Computed properties of Mn3CoNi4 (P4/mmm)

Mn3CoNi4 was modelled from Fe3CoPt4 (P4/mmm; itself made from FePt by substitution) by replacing Pt by Ni, then replacing Fe by Mn.

The geometry is from PBEsol (VASP, 500 eV cutoff) under symmetry constraints. Single-point runs followed with OFR2 (VASP).

Computing times, on virtual CPUs of a shared AMD EPYC server
Method | k-points | One run
PBEsol (VASP) | 15×15×3 | not given
OFR2 (VASP) | 15×15×3 | not given
SCAN (VASP) | 15×15×3 | not given
PBEsol+DMFT (w2dynamics) | 18×18×4 | 15 min on 16 CPUs
One run is the wall time to compute the 8-atom cell from scratch, at fixed geometry with those k-points, plus any analysis of its bands, orbitals and charges, which differs between methods. DMFT's k-points and times are for primitive cells, which can have fewer atoms, and one run covers its bands and all the iterations of its loop.

In a related crystal, the magnetocrystalline anisotropy (positive for an easy axis) still moved with levels on about a quarter more k-points along each axis than its usual fine mesh. The formation energy's elemental references include antiferromagnetic fcc Mn. The anisotropy is the energy with the spins across an axis, as a mean over such directions, less that with them along it. Here that axis is the crystal's main axis of symmetry. It is the spin-orbit part alone, with no dipolar or shape energy, for a perfectly ordered crystal at 0 K, from the magnetic force theorem on a finer k-mesh than the one listed (in the first method, 27×27×5). In tests on 17 metals, PBEsol gave the measured sign for 16, but came within a factor of two for only 10. OFR2 is an orbital-free form of r2SCAN, made for metals, which takes the density's Laplacian in place of the kinetic energy density. The spins were started parallel, and another order may lie lower.

The crystal is tetragonal (P4/mmm). Its primitive cell in extended XYZ format, in Å:
8
Lattice="2.4241 0 0 0 2.4241 0 0 0 14.2789" pbc="T T T"
Mn 0 0 10.711
Mn 0 0 0
Mn 0 0 3.568
Co 0 0 7.139
Ni 1.212 1.212 12.496
Ni 1.212 1.212 1.783
Ni 1.212 1.212 5.361
Ni 1.212 1.212 8.918

Formation energy (eV/atom): PBEsol gives 0.034
Spin moment per atom (μB): PBEsol gives 0.97, OFR2 gives 1.10
Volume per atom (Å³): PBEsol gives 10.49
Magnetocrystalline anisotropy (positive for an easy axis), in meV/atom: PBEsol gives −0.002

It has no band gap in PBEsol, and the states at the Fermi level are mainly Mn d and Ni d. SCAN in the program VASP disagrees on the spin moment per atom, giving 1.82 μB. The machine-learned potential PET-OMat-S has no result, as it relaxes the crystal to another structure. Dynamical mean-field theory (PBEsol+DMFT in w2dynamics; U = 7.3 eV and J = 0.88 eV on Co d; U = 6 eV and J = 0.76 eV on Mn d; U = 8.5 eV and J = 0.93 eV on Ni d) describes the paramagnet at 600 K. Such results depend on U and J. The paramagnet is a bad metal, in which d electrons of Mn scatter too strongly to form quasiparticles, so it has no mass enhancement. It has unscreened d moments of up to 2.3 μB.

In PBEsol it is unstable against its elements.